Relaxed structures: ZrNiAuAl

In ZrNiAuAl, every Au atom was replaced by Zn, Ag or Cd. Each began in the structure of ZrNiAuAl, and the atoms and the lattice relaxed within its symmetry.

ZrNiAuAl (P-6m2), relaxed in r2SCAN+rVV10:
{"group": "P-6m2", "cell": {"a": 4.242, "c": 8.363}, "sites": [["Al", "2i", "2/3", "1/3", 0.2879], ["Au", "2h", "1/3", "2/3", 0.1688], ["Ni", "2g", 0, 0, 0.3359], ["Zr", "1a", 0, 0, 0], ["Zr", "1d", "1/3", "2/3", 0.5]]}

ZrNiZnAl (P-6m2), relaxed in PBEsol:
{"group": "P-6m2", "cell": {"a": 4.187, "c": 7.999}, "sites": [["Al", "2i", "2/3", "1/3", 0.2705], ["Ni", "2g", 0, 0, 0.3294], ["Zn", "2h", "1/3", "2/3", 0.1612], ["Zr", "1a", 0, 0, 0], ["Zr", "1d", "1/3", "2/3", 0.5]]}

ZrNiZnAl (P-6m2), relaxed in r2SCAN+rVV10:
{"group": "P-6m2", "cell": {"a": 4.189, "c": 8.052}, "sites": [["Al", "2i", "2/3", "1/3", 0.2692], ["Ni", "2g", 0, 0, 0.3285], ["Zn", "2h", "1/3", "2/3", 0.162], ["Zr", "1a", 0, 0, 0], ["Zr", "1d", "1/3", "2/3", 0.5]]}

ZrNiAgAl (P-6m2), relaxed in PBEsol:
{"group": "P-6m2", "cell": {"a": 4.258, "c": 8.242}, "sites": [["Ag", "2h", "1/3", "2/3", 0.1663], ["Al", "2i", "2/3", "1/3", 0.2916], ["Ni", "2g", 0, 0, 0.332], ["Zr", "1a", 0, 0, 0], ["Zr", "1d", "1/3", "2/3", 0.5]]}

ZrNiAgAl (P-6m2), relaxed in r2SCAN+rVV10:
{"group": "P-6m2", "cell": {"a": 4.269, "c": 8.28}, "sites": [["Ag", "2h", "1/3", "2/3", 0.1663], ["Al", "2i", "2/3", "1/3", 0.2938], ["Ni", "2g", 0, 0, 0.3309], ["Zr", "1a", 0, 0, 0], ["Zr", "1d", "1/3", "2/3", 0.5]]}

ZrNiCdAl (P-6m2), relaxed in PBEsol:
{"group": "P-6m2", "cell": {"a": 4.314, "c": 8.387}, "sites": [["Al", "2i", "2/3", "1/3", 0.3018], ["Cd", "2h", "1/3", "2/3", 0.1664], ["Ni", "2g", 0, 0, 0.3324], ["Zr", "1a", 0, 0, 0], ["Zr", "1d", "1/3", "2/3", 0.5]]}

ZrNiCdAl (P-6m2), relaxed in r2SCAN+rVV10:
{"group": "P-6m2", "cell": {"a": 4.322, "c": 8.434}, "sites": [["Al", "2i", "2/3", "1/3", 0.3013], ["Cd", "2h", "1/3", "2/3", 0.1667], ["Ni", "2g", 0, 0, 0.3316], ["Zr", "1a", 0, 0, 0], ["Zr", "1d", "1/3", "2/3", 0.5]]}

ZrNiCdAl (P-6m2), held on the lattice of ZrNiAuAl, relaxed in r2SCAN:
{"group": "P-6m2", "cell": {"a": 4.254, "c": 8.388}, "sites": [["Al", "2i", "2/3", "1/3", 0.2999], ["Cd", "2h", "1/3", "2/3", 0.167], ["Ni", "2g", 0, 0, 0.3332], ["Zr", "1a", 0, 0, 0], ["Zr", "1d", "1/3", "2/3", 0.5]]}

ZrNiCdAl (P-6m2), held on the lattice of ZrNiAuAl, relaxed in PBEsol:
{"group": "P-6m2", "cell": {"a": 4.236, "c": 8.323}, "sites": [["Al", "2i", "2/3", "1/3", 0.2997], ["Cd", "2h", "1/3", "2/3", 0.1667], ["Ni", "2g", 0, 0, 0.3343], ["Zr", "1a", 0, 0, 0], ["Zr", "1d", "1/3", "2/3", 0.5]]}

ZrNiCdAl (P-6m2), held on the lattice of ZrNiAuAl, relaxed in r2SCAN+rVV10:
{"group": "P-6m2", "cell": {"a": 4.242, "c": 8.362}, "sites": [["Al", "2i", "2/3", "1/3", 0.2992], ["Cd", "2h", "1/3", "2/3", 0.1669], ["Ni", "2g", 0, 0, 0.3335], ["Zr", "1a", 0, 0, 0], ["Zr", "1d", "1/3", "2/3", 0.5]]}
